Magnetic moments of Cs2AgFe3F12 (C2/m)

The starting structure is that of Cs2LiCr3F12 (R-3m), with Cr replaced by Fe, and Li replaced by Ag.

VASP relaxed the atoms and the lattice in PBE+U, with PBE PAW potentials (F, Fe_pv, Ag, Cs_sv), a 520 eV cutoff, Gaussian smearing of 0.05 eV, U = 5.3 eV on Fe d and 4×4×4 k-points along the computed cell's own vectors. r2SCAN was run once at that geometry, with no U, from the same starting spins. The spins are collinear and spin–orbit coupling is left out, so no moment has an orbital part. An atom's moment is the part within a sphere round it, so the atoms' moments needn't add up to the cell's. In a test, such moments on V to Ni lay typically 0.2 to 0.4 μB from measured ordered moments. In a test, a search of spin orders like the one below ended with antiparallel spins for three in four known antiferromagnets, and with parallel ones for seven in eight ferromagnets.

Computing times, on virtual CPUs of a shared server
Method | k-points | Work | Runs | Total CPU time
PBE+U (VASP) | 4×4×4 | 1 cell of 18 atoms, relaxed | 5 | 3 h
r2SCAN (VASP) | 4×4×4 | 1 cell of 18 atoms, fixed geometry | 1 | 2.1 h
A total includes any relaxation, mostly from another method's geometry, and further runs for band edges, spin states, other properties or references, whose cells and meshes can differ.

A machine-learned potential finds that the relaxed structure, once disturbed, distorts and gains about 6 meV per atom or more. The relaxed crystal lies within 0.1 Å of the higher symmetry R-3m. In a test of crystals so near a higher symmetry, about one in twenty had stopped over 1 meV per atom short of its minimum. The PBE+U formation energy is against the pure elements, each relaxed by the same method but with no U on Fe. It includes the fitted corrections of Wang et al. (2021) that the Materials Project uses: −0.462 eV for each F and −2.256 eV for each Fe. In a test on known compounds, such values lay typically 0.05 eV per atom from measured enthalpies, and over 0.18 in one case of ten. It doesn't show whether the crystal is stable against other compounds.

The crystal is monoclinic, C2/m (No. 12), with a = 13.174 Å, b = 7.613 Å, c = 7.658 Å, β = 125.0°. These and the sites are of the conventional cell, and the computed one has 18 atoms.

Element | Site | Position | Spin moment in PBE+U (μB) | Spin moment in r2SCAN (μB)
F | 8j | 0.1048, 0.1887, 0.5032 | 0.00 | 0.00
F | 8j | 0.1478, 0.2475, 0.1962 | 0.11 | 0.13
F | 4i | 0.0994, 0, 0.8038 | −0.10 | −0.13
F | 4i | 0.2958, 0, 0.5030 | 0.12 | 0.15
Fe | 4f | 1/4, 1/4, 1/2 | 4.42 | 4.27
Fe | 2c | 0, 0, 1/2 | −4.40 | −4.24
Ag | 2a | 0, 0, 0 | 0.01 | 0.02
Cs | 4i | 0.3786, 0, 0.1359 | 0.00 | 0.00

Property | Method and value
Net spin moment of the 18-atom cell | PBE+U gives 5.00 μB, r2SCAN gives 5.00 μB
Formation energy | PBE+U gives −2.654 eV/atom
Volume | PBE+U gives 17.48 Å³ per atom

In PBE+U the state given has antiparallel spins that don't cancel, and a gap at the computed k-points. Its spins started with sizes of 5 μB on Fe. The crystal was first relaxed from a start with parallel spins, and one other pattern of signs was then tried at that geometry. That lay 44 meV per atom of Fe below the first state, so it was relaxed in its turn and is the one given. The first had parallel spins, with a net moment of 15.00 μB for this cell. An order that wasn't tried may lie lower. The relaxation kept the symmetry of the atoms and their starting spins. Any distortions of under 0.02 Å were then averaged out. The crystal started in the space group R-3m and ended in C2/m. That change may belong to this one state at 0 K, and need not be seen in a sample.